Relaxed structures: C2I4O2Pt2

Hydrostatic pressure was applied to C2I4O2Pt2. The atoms and the lattice relaxed at each pressure.

C2I4O2Pt2 (C2/c), relaxed in HSE06+D3(BJ) (our DFT code):
{"group": "C2/c", "cell": {"a": 10.315, "b": 9.088, "c": 12.721, "beta": 111.14}, "sites": [["C", "8f", 0.137, 0.4381, 0.9122], ["I", "8f", 0.0741, 0.122, 0.4269], ["I", "8f", 0.2347, 0.2023, 0.7762], ["O", "8f", 0.0245, 0.4519, 0.9023], ["Pt", "8f", 0.1806, 0.0855, 0.0775]]}

C2I4O2Pt2 (C2/c), relaxed in rev-vdW-DF2 (CP2K):
{"group": "C2/c", "cell": {"a": 10.689, "b": 8.802, "c": 13.102, "beta": 111.45}, "sites": [["C", "8f", 0.1431, 0.4287, 0.412], ["I", "8f", 0.072, 0.1248, 0.9229], ["I", "8f", 0.2393, 0.1864, 0.2694], ["O", "8f", 0.0322, 0.4401, 0.4051], ["Pt", "8f", 0.1805, 0.0895, 0.5813]]}

C2I4O2Pt2 (C2/c), at 1 GPa, relaxed in r2SCAN+D3(BJ) (our DFT code):
{"group": "C2/c", "cell": {"a": 10.373, "b": 8.673, "c": 12.668, "beta": 111.36}, "sites": [["C", "8f", 0.1378, 0.4318, 0.4129], ["I", "8f", 0.0727, 0.1277, 0.9246], ["I", "8f", 0.2356, 0.1876, 0.2719], ["O", "8f", 0.0249, 0.4433, 0.4033], ["Pt", "8f", 0.1817, 0.0895, 0.5785]]}

C2I4O2Pt2 (C2/c), at 1 GPa, relaxed in rVV10 (our DFT code):
{"group": "C2/c", "cell": {"a": 10.207, "b": 8.692, "c": 12.753, "beta": 110.32}, "sites": [["C", "8f", 0.1283, 0.4283, 0.4119], ["I", "8f", 0.076, 0.1282, 0.9223], ["I", "8f", 0.235, 0.1834, 0.268], ["O", "8f", 0.0124, 0.4385, 0.402], ["Pt", "8f", 0.1858, 0.0911, 0.5795]]}

C2I4O2Pt2 (C2/c), at 1 GPa, relaxed in HSE06+D3(BJ) (our DFT code):
{"group": "C2/c", "cell": {"a": 10.137, "b": 8.707, "c": 12.373, "beta": 110.81}, "sites": [["C", "8f", 0.1313, 0.4352, 0.911], ["I", "8f", 0.0742, 0.1284, 0.4245], ["I", "8f", 0.2313, 0.1905, 0.7719], ["O", "8f", 0.0165, 0.4477, 0.8998], ["Pt", "8f", 0.183, 0.088, 0.0784]]}

C2I4O2Pt2 (C2/c), at 1 GPa, relaxed in rev-vdW-DF2 (CP2K):
{"group": "C2/c", "cell": {"a": 10.326, "b": 8.619, "c": 12.749, "beta": 110.51}, "sites": [["C", "8f", 0.1317, 0.4269, 0.4109], ["I", "8f", 0.0743, 0.1306, 0.9221], ["I", "8f", 0.2349, 0.1792, 0.2677], ["O", "8f", 0.0158, 0.4378, 0.4006], ["Pt", "8f", 0.1851, 0.0919, 0.5803]]}

C2I4O2Pt2 (C2/c), at 2 GPa, relaxed in r2SCAN+D3(BJ) (our DFT code):
{"group": "C2/c", "cell": {"a": 10.18, "b": 8.523, "c": 12.435, "beta": 110.89}, "sites": [["C", "8f", 0.1318, 0.4305, 0.4126], ["I", "8f", 0.0736, 0.1317, 0.9236], ["I", "8f", 0.2327, 0.1827, 0.2702], ["O", "8f", 0.0164, 0.4413, 0.4013], ["Pt", "8f", 0.184, 0.0909, 0.5779]]}

C2I4O2Pt2 (C2/c), at 2 GPa, relaxed in rVV10 (our DFT code):
{"group": "C2/c", "cell": {"a": 10.042, "b": 8.562, "c": 12.549, "beta": 109.88}, "sites": [["C", "8f", 0.123, 0.4274, 0.9119], ["I", "8f", 0.0766, 0.1323, 0.4215], ["I", "8f", 0.2323, 0.1793, 0.7669], ["O", "8f", 0.0048, 0.437, 0.9003], ["Pt", "8f", 0.1879, 0.0925, 0.0786]]}

C2I4O2Pt2 (C2/c), at 2 GPa, relaxed in HSE06+D3(BJ) (our DFT code):
{"group": "C2/c", "cell": {"a": 9.981, "b": 8.558, "c": 12.158, "beta": 110.41}, "sites": [["C", "8f", 0.1265, 0.4339, 0.9108], ["I", "8f", 0.0749, 0.1324, 0.4237], ["I", "8f", 0.2289, 0.1856, 0.7706], ["O", "8f", 0.0095, 0.4457, 0.8979], ["Pt", "8f", 0.1848, 0.0895, 0.0777]]}

C2I4O2Pt2 (C2/c), at 2 GPa, relaxed in rev-vdW-DF2 (CP2K):
{"group": "C2/c", "cell": {"a": 10.148, "b": 8.462, "c": 12.546, "beta": 110.02}, "sites": [["C", "8f", 0.1265, 0.4236, 0.9118], ["I", "8f", 0.0753, 0.1343, 0.4211], ["I", "8f", 0.2333, 0.1736, 0.7663], ["O", "8f", 0.0083, 0.4332, 0.8999], ["Pt", "8f", 0.187, 0.0945, 0.079]]}

C2I4O2Pt2 (C2/c), at 4 GPa, relaxed in r2SCAN+D3(BJ) (our DFT code):
{"group": "C2/c", "cell": {"a": 9.938, "b": 8.321, "c": 12.086, "beta": 110.19}, "sites": [["C", "8f", 0.1242, 0.4297, 0.9122], ["I", "8f", 0.0742, 0.138, 0.4221], ["I", "8f", 0.2282, 0.1765, 0.7679], ["O", "8f", 0.0053, 0.4402, 0.8976], ["Pt", "8f", 0.1869, 0.093, 0.0765]]}

C2I4O2Pt2 (C2/c), at 4 GPa, relaxed in rVV10 (our DFT code):
{"group": "C2/c", "cell": {"a": 9.838, "b": 8.384, "c": 12.201, "beta": 109.23}, "sites": [["C", "8f", 0.1163, 0.4279, 0.9117], ["I", "8f", 0.0765, 0.139, 0.4203], ["I", "8f", 0.2269, 0.1742, 0.765], ["O", "8f", 0.005, 0.4378, 0.6034], ["Pt", "8f", 0.1905, 0.0943, 0.0766]]}

C2I4O2Pt2 (C2/c), at 4 GPa, relaxed in HSE06+D3(BJ) (our DFT code):
{"group": "C2/c", "cell": {"a": 9.765, "b": 8.357, "c": 11.827, "beta": 109.69}, "sites": [["C", "8f", 0.1198, 0.4333, 0.9105], ["I", "8f", 0.0755, 0.1386, 0.4223], ["I", "8f", 0.2248, 0.1797, 0.7686], ["O", "8f", 0.0003, 0.4446, 0.6055], ["Pt", "8f", 0.1873, 0.0915, 0.076]]}

C2I4O2Pt2 (C2/c), at 4 GPa, relaxed in rev-vdW-DF2 (CP2K):
{"group": "C2/c", "cell": {"a": 9.943, "b": 8.246, "c": 12.208, "beta": 109.36}, "sites": [["C", "8f", 0.1205, 0.4215, 0.9129], ["I", "8f", 0.0756, 0.1407, 0.4194], ["I", "8f", 0.229, 0.1672, 0.7637], ["O", "8f", 0.0008, 0.4323, 0.6027], ["Pt", "8f", 0.1889, 0.0984, 0.0761]]}
